Relaxed structures: BaVSe3

In BaVSe3, the spins of the V atoms were started parallel, alternating in sign from one plane of V to the next, or absent. The atoms, the lattice and the sizes of the moments relaxed in each state.

BaVSe3 (P63/mmc), spins ferromagnetic, unstable to distortion according to a learned potential, relaxed in LDA (GPAW):
{"group": "P6_3/mmc", "cell": {"a": 6.819, "c": 5.727}, "sites": [["Ba", "2d", "1/3", "2/3", 0.75], ["Se", "6h", 0.1701, 0.3402, 0.25], ["V", "2a", 0, 0, 0]]}

BaVSe3 (P63/mmc), spins alternating (0001) planes, relaxed in LDA (GPAW):
{"group": "P6_3/mmc", "cell": {"a": 6.854, "c": 5.635}, "sites": [["Ba", "2c", "1/3", "2/3", 0.25], ["Se", "6h", 0.171, 0.342, 0.75], ["V", "2a", 0, 0, 0]]}

BaVSe3 (P63/mmc), no spin, relaxed in LDA (GPAW):
{"group": "P6_3/mmc", "cell": {"a": 6.86, "c": 5.605}, "sites": [["Ba", "2d", "1/3", "2/3", 0.75], ["Se", "6h", 0.1713, 0.3425, 0.25], ["V", "2a", 0, 0, 0]]}
